Orthorhombic RuTa3O8 from first principles

This crystal was derived from RuIr3O8 (Cmmm; itself made from IrO2 by substitution) by replacing Ir by Ta.

Structure relaxed by PBE in the program VASP. Relaxed separately: the machine-learned potential PET-OMat-S and SCAN (VASP).

Computing times, on virtual CPUs of a shared server
Method | k-points | One run
PBE (VASP) | 7×7×5 | 2.5 min on 2 CPUs
SCAN (VASP) | 7×7×5 | 2.8 min on 6 CPUs
PET-OMat-S | n/a | under 1 s on 1 CPU
One run is the wall time to compute the 12-atom cell from scratch, at fixed geometry with those k-points, plus any analysis of its bands, orbitals and charges, which differs between methods.

A machine-learned potential finds that this structure, once disturbed, distorts and gains at least 16 meV per atom. The density of states is a broadened average over interpolated bands, and can be 20% or more from the value at the Fermi level itself.

{"space_group": "Cmmm (No. 65)", "abc_angstrom": [6.892, 6.912, 5.937], "angles": [90, 90, 90], "sites": [["O", "4i", 0, 0.2988, 0], ["O", "8o", 0.2083, 0, 0.262], ["O", "4j", 0, 0.2949, 0.5], ["Ru", "2a", 0, 0, 0], ["Ta", "4l", 0, 0.5, 0.2414], ["Ta", "2d", 0, 0, 0.5]]}

Property | PBE | PET-OMat-S | SCAN
Formation energy (eV/atom) | −2.358 | n/a | n/a
Volume per atom (Å³) | 11.78 | 11.79 | 11.48
Bulk modulus (GPa) | n/a | 229 | n/a
Density of states within 0.4 eV of E_F (states/eV per atom) | 0.19 | n/a | 0.14

It has no band gap in PBE, and the states at the Fermi level are mainly Ta d.

At 0 K, PET-OMat-S finds it unstable, with imaginary vibration at the zone centre (down to 60i cm⁻¹).